Computed properties of ThSeF2 (Pmmn)

This crystal was built from ThSF2 (Pmmn) by replacing S by Se.

How was it computed?
Our DFT code relaxed the cell in HSE06, with our DFT code's soft PAW datasets, plane waves to 420 eV, Gaussian smearing of 0.02 eV. A copy was also relaxed with r2SCAN (our DFT code), the machine-learned potential SevenNet-0+D3(BJ) and MS0 (VASP).

Computing times, on virtual CPUs of a shared AMD EPYC server
Method | k-points | One run
HSE06 (our DFT code) | 6×5×4 | 90 s on 2 CPUs
r2SCAN (our DFT code) | 6×5×4 | 39 s on 1 CPU
MS0 (VASP) | 6×5×4 | not given
revM06 (VASP) | 4×3×3 | not given
SevenNet-0+D3(BJ) | n/a | under 1 s on 1 CPU
One run is the wall time to compute the 8-atom cell from scratch, at fixed geometry with those k-points, plus any analysis of its bands, orbitals and charges, which differs between methods.

Spin-orbit coupling is left out of the properties listed below, though the crystal holds Th. MS0 is the first meta-GGA “made simple”. MS0 typically makes a semiconductor's gap 0.6 eV too narrow.

Where are the atoms?
The crystal is orthorhombic, Pmmn (No. 59, origin choice 1), with a = 4.142 Å, b = 5.442 Å, c = 6.131 Å. Its sites are F 4e (0, 0.273, 0.897); Se 2b (0, 1/2, 0.428); Th 2a (0, 0, 0.215).

What is known of its stability?
At 0 K, HSE06 finds no imaginary vibration at the zone centre.

What does the calculation predict?
Property | Method and value
Band gap (eV) | HSE06 gives 3.34, r2SCAN gives 2.48, MS0 gives 2.46
Formation energy (eV/atom) | HSE06 gives −3.419, r2SCAN gives −3.557, SevenNet-0+D3(BJ) gives −3.211, MS0 gives −3.248
Volume per atom (Å³) | HSE06 gives 17.27, r2SCAN gives 17.37, SevenNet-0+D3(BJ) gives 17.37, MS0 gives 17.27
Bulk modulus (GPa) | SevenNet-0+D3(BJ) gives 100
Harmonic-mean hole mass (m_e) | r2SCAN gives 0.52, MS0 gives 0.52
Shear modulus (GPa) | SevenNet-0+D3(BJ) gives 35

In HSE06 the gap is nearly direct. revM06 typically makes a semiconductor's gap 1.3 eV too wide. The hybrid revM06 in the program VASP disagrees on the band gap, giving 5.10 eV. mBJ in the program VASP has no result, as it failed a test of convergence.